Relaxed structures: CdBeSeTe

Films of CdBeSeTe with (11-20) faces were cut to different thicknesses. Each has the bulk's composition, and bare surfaces. Indices refer to the conventional cell of the ordered crystal (P3m1). The in-plane lattice was held at the bulk's, and all atoms relaxed.

The (11-20) surface of CdBeSeTe (P3m1), 6.2 Å film, relaxed in PBE:
12
Lattice="6.937 0 0 0 7.2113 0 0 0 17.1644" pbc="T T F"
Se 1.236 3.484 6.291
Te 4.133 6.101 6.449
Cd 6.831 5.648 6.812
Be 3.184 3.978 7.02
Te 4.25 2.413 8.582
Cd 0.236 2.504 8.582
Be 3.424 7.148 8.582
Se 1.169 7.204 8.582
Be 3.184 3.978 10.144
Cd 6.831 5.648 10.352
Te 4.133 6.101 10.716
Se 1.236 3.484 10.874

The (11-20) surface of CdBeSeTe (P3m1), 8.3 Å film, relaxed in PBE:
16
Lattice="6.937 0 0 0 7.2113 0 0 0 19.2466" pbc="T T F"
Se 1.231 3.523 6.201
Te 4.132 6.075 6.504
Cd 6.822 5.629 6.927
Be 3.144 3.964 7.053
Cd 0.145 2.452 8.367
Te 4.211 2.413 8.593
Se 1.161 7.207 8.628
Be 3.407 7.197 8.569
Se 1.161 3.602 10.618
Be 3.407 3.592 10.678
Te 4.211 6.019 10.654
Cd 0.145 6.057 10.88
Be 3.144 0.358 12.194
Cd 6.822 2.024 12.32
Te 4.132 2.469 12.742
Se 1.231 7.129 13.046

The (11-20) surface of CdBeSeTe (P3m1), 10.4 Å film, relaxed in PBE:
20
Lattice="6.937 0 0 0 7.2113 0 0 0 21.3288" pbc="T T F"
Se 1.227 3.487 6.228
Te 4.12 6.069 6.513
Cd 6.811 5.607 6.856
Be 3.133 3.96 7.074
Cd 0.128 2.47 8.429
Se 1.158 0.013 8.517
Te 4.199 2.409 8.624
Be 3.399 7.19 8.587
Se 1.147 3.594 10.664
Be 3.388 3.631 10.664
Te 4.183 6.035 10.664
Cd 0.093 6.06 10.664
Te 4.199 2.409 12.705
Be 3.399 7.19 12.742
Se 1.158 0.013 12.812
Cd 0.128 2.47 12.9
Be 3.133 3.96 14.254
Cd 6.811 5.607 14.473
Te 4.12 6.069 14.816
Se 1.227 3.487 15.101

The (11-20) surface of CdBeSeTe (P3m1), 12.5 Å film, relaxed in PBE:
24
Lattice="6.937 0 0 0 7.2113 0 0 0 23.411" pbc="T T F"
Se 1.235 3.494 6.187
Te 4.123 6.062 6.543
Cd 6.819 5.6 6.877
Be 3.128 3.949 7.075
Cd 0.114 2.444 8.355
Se 1.149 0.003 8.55
Te 4.195 2.405 8.633
Be 3.39 7.192 8.607
Se 1.142 3.613 10.57
Be 3.375 3.629 10.682
Te 4.168 6.032 10.693
Cd 0.07 6.057 10.715
Be 3.375 0.023 12.729
Te 4.168 2.427 12.718
Cd 0.07 2.451 12.696
Se 1.142 0.007 12.841
Be 3.39 3.586 14.804
Te 4.195 6.01 14.778
Se 1.149 3.609 14.861
Cd 0.114 6.05 15.056
Be 3.128 0.344 16.336
Cd 6.819 1.994 16.534
Te 4.123 2.456 16.868
Se 1.235 7.099 17.224
